Relaxed structures: SnSi3C4

Biaxial strain was applied to SnSi3C4 in the (0001) plane. Positive strain is tensile. Indices refer to the conventional cell of the ordered crystal (P3m1). The atoms and the rest of the lattice relaxed, so that the only stress is the imposed one.

SnSi3C4 (P3m1), relaxed in PBE (VASP):
{"group": "P3m1", "cell": {"a": 3.217, "c": 10.614}, "sites": [["C", "1a", 0, 0, 0.0076], ["C", "1a", 0, 0, 0.4793], ["C", "1b", "1/3", "2/3", 0.2438], ["C", "1c", "2/3", "1/3", 0.7744], ["Si", "1a", 0, 0, 0.1862], ["Si", "1b", "1/3", "2/3", 0.4234], ["Si", "1c", "2/3", "1/3", 0.9495], ["Sn", "1a", 0, 0, 0.6879]]}

SnSi3C4 (P3m1), +0.75% biaxial strain in the (0001) plane, relaxed in PBE (VASP):
{"group": "P3m1", "cell": {"a": 3.241, "c": 10.596}, "sites": [["C", "1a", 0, 0, 0.0073], ["C", "1a", 0, 0, 0.4793], ["C", "1b", "1/3", "2/3", 0.2437], ["C", "1c", "2/3", "1/3", 0.7738], ["Si", "1a", 0, 0, 0.1863], ["Si", "1b", "1/3", "2/3", 0.4236], ["Si", "1c", "2/3", "1/3", 0.9495], ["Sn", "1a", 0, 0, 0.6884]]}

SnSi3C4 (P3m1), +1.5% biaxial strain in the (0001) plane, relaxed in PBE (VASP):
{"group": "P3m1", "cell": {"a": 3.265, "c": 10.578}, "sites": [["C", "1a", 0, 0, 0.0071], ["C", "1a", 0, 0, 0.4793], ["C", "1b", "1/3", "2/3", 0.2435], ["C", "1c", "2/3", "1/3", 0.7733], ["Si", "1a", 0, 0, 0.1865], ["Si", "1b", "1/3", "2/3", 0.4238], ["Si", "1c", "2/3", "1/3", 0.9495], ["Sn", "1a", 0, 0, 0.6889]]}

SnSi3C4 (P3m1), +2.25% biaxial strain in the (0001) plane, relaxed in PBE (VASP):
{"group": "P3m1", "cell": {"a": 3.289, "c": 10.561}, "sites": [["C", "1a", 0, 0, 0.0069], ["C", "1a", 0, 0, 0.4793], ["C", "1b", "1/3", "2/3", 0.2434], ["C", "1c", "2/3", "1/3", 0.7728], ["Si", "1a", 0, 0, 0.1866], ["Si", "1b", "1/3", "2/3", 0.4241], ["Si", "1c", "2/3", "1/3", 0.9495], ["Sn", "1a", 0, 0, 0.6894]]}

SnSi3C4 (P3m1), +2.25% biaxial strain in the (0001) plane, other dimensions held, relaxed in PBE (VASP):
{"group": "P3m1", "cell": {"a": 3.289, "c": 10.614}, "sites": [["C", "1a", 0, 0, 0.007], ["C", "1a", 0, 0, 0.4794], ["C", "1b", "1/3", "2/3", 0.2435], ["C", "1c", "2/3", "1/3", 0.773], ["Si", "1a", 0, 0, 0.1864], ["Si", "1b", "1/3", "2/3", 0.4239], ["Si", "1c", "2/3", "1/3", 0.9494], ["Sn", "1a", 0, 0, 0.6894]]}
